Computed properties of Ti8ZnSb2 (C2/m)

The starting structure is a calculated one from the Alexandria database (agm003526488).

Method
We optimised the atoms and lattice with plane-wave r2SCAN in our DFT code, keeping the symmetry. We then ran the hybrid HSE06 (our DFT code) on the result. For comparison we relaxed it with PBEsol (our DFT code) and the machine-learned potential PET-MAD-S 1.6.

Computing times, on virtual CPUs of a shared AMD EPYC server
Method | k-points | One run
r2SCAN (our DFT code) | 7×5×7 | 1.9 min on 1 CPU
r2SCAN (VASP) | 7×5×7 | not given
PBEsol (our DFT code) | 7×5×7 | 66 s on 1 CPU
r2SCAN+rVV10 (our DFT code) | 7×5×7 | 69 s on 1 CPU
HSE06 (our DFT code) | 7×5×7 | 86 s on 8 CPUs
HSE12 (our DFT code) | 7×5×7 | 88 s on 8 CPUs
PET-MAD-S 1.6 | n/a | under 1 s on 1 CPU
PBEsol+DMFT (w2dynamics) | 8×6×8 | not given
One run is the wall time to compute the 11-atom cell from scratch, at fixed geometry with those k-points, plus any analysis of its bands, orbitals and charges, which differs between methods. DMFT's k-points and times are for primitive cells, which can have fewer atoms, and one run covers its bands and all the iterations of its loop.

HSE06 tends to make a metal's bands too wide and its moments too large, so a GGA is often nearer to measurement. The density of states is a broadened average over interpolated bands, and can be 20% or more from the value at the Fermi level itself.

Structure
data_Ti8ZnSb2
_symmetry_space_group_name_H-M 'C2/m'
_symmetry_Int_Tables_number 12
_cell_length_a 14.942
_cell_length_b 4.016
_cell_length_c 6.94
_cell_angle_alpha 90
_cell_angle_beta 111.38
_cell_angle_gamma 90
loop_
_atom_site_label
_atom_site_fract_x
_atom_site_fract_y
_atom_site_fract_z
Ti1 0.0816 0 0.4419
Ti2 0.8251 0 0.0829
Ti3 0.64 0 0.1996
Ti4 0.4589 0 0.2349
Zn1 0 0 0
Sb1 0.2904 0 0.3413

Properties
Property | r2SCAN | HSE06 | PBEsol | PET-MAD-S 1.6
Formation energy (eV/atom) | −0.276 | n/a | −0.275 | −0.287
Volume per atom (Å³) | 17.63 | n/a | 17.05 | 17.71
Bulk modulus (GPa) | n/a | n/a | 115 | 101
Density of states within 0.4 eV of E_F (states/eV per atom) | 1.04 | 0.72 | 1.14 | n/a
Shear modulus (GPa) | n/a | n/a | 36 | 37
Debye temperature from elasticity (K) | n/a | n/a | 317 | 321
Highest phonon at Γ (cm⁻¹) | n/a | n/a | 289 | 276

It has no band gap in r2SCAN, and the states at the Fermi level are mainly Ti d. It has none in HSE06 or HSE12 either. Dynamical mean-field theory (PBEsol+DMFT in w2dynamics; U = 3.7 eV and J = 0.57 eV on Ti d; a static U of 2 eV on Sb p) describes the paramagnet at 600 K. Such results depend on U and J, and some true Mott insulators stay metals. The paramagnet is a Fermi liquid. It has a mass enhancement of 1.3 and no large unscreened d moment.

Stability
At 0 K, PBEsol finds no imaginary vibration at the zone centre.